Computed properties of Ti2PdCu2 (P4/nmm)

The starting structure is a calculated one, made by putting other elements into a structure from the Materials Project or the Crystallography Open Database and relaxing it with the learned potential PET-OMat.

Method
r2SCAN: meta-GGA DFT (our DFT code), gave the structure
HSE06: hybrid DFT (our DFT code), at the r2SCAN geometry
PBEsol: plane-wave DFT (our DFT code), relaxed for itself

Computing times, on virtual CPUs of a shared AMD EPYC server
Method | k-points | One run
r2SCAN (our DFT code) | 11×11×3 | 62 s on 1 CPU
r2SCAN (VASP) | 11×11×3 | not given
PBEsol (our DFT code) | 11×11×3 | 37 s on 1 CPU
r2SCAN+SOC (our DFT code) | 11×11×3 | 78 s on 2 CPUs
HSE06 (our DFT code) | 10×10×3 | 58 s on 8 CPUs
HSEsol (our DFT code) | 10×10×3 | 79 s on 8 CPUs
One run is the wall time to compute the 10-atom cell from scratch, at fixed geometry with those k-points, plus any analysis of its bands, orbitals and charges, which differs between methods.

HSE06 tends to make a metal's bands too wide and its moments too large, so a GGA is often nearer to measurement. The density of states is a broadened average over interpolated bands, and can be 20% or more from the value at the Fermi level itself.

Properties
Property | r2SCAN | HSE06 | PBEsol
Formation energy (eV/atom) | −0.327 | n/a | −0.326
Volume per atom (Å³) | 14.18 | n/a | 13.91
Bulk modulus (GPa) | n/a | n/a | 161
Density of states at E_F (states/eV per atom) | 0.45 | 0.31 | 0.53
Shear modulus (GPa) | n/a | n/a | 63

It has no band gap in r2SCAN. It has none in HSE06 or HSEsol either. The machine-learned potential PET-MAD-S 1.6 disagrees on the shear modulus, giving 45 GPa. The force field EAM has no result, as it relaxes the parent to another structure.

Stability
At 0 K, PBEsol finds no imaginary vibration at the zone centre, though the machine-learned potential PET-MAD-S 1.6 finds it unstable, with imaginary vibration in a supercell of 40 atoms (down to 28i cm⁻¹).

Structure
The crystal is tetragonal (P4/nmm). Its primitive cell in fractional coordinates:
a, b, c = 3.187, 3.187, 13.966 Å; α, β, γ = 90°, 90°, 90°
Ti 0.5 0 0.0597
Ti 0 0.5 0.9403
Ti 0.5 0 0.6439
Ti 0 0.5 0.3561
Cu 0.5 0 0.4571
Cu 0 0.5 0.5429
Cu 0.5 0 0.8436
Cu 0 0.5 0.1564
Pd 0.5 0 0.26
Pd 0 0.5 0.74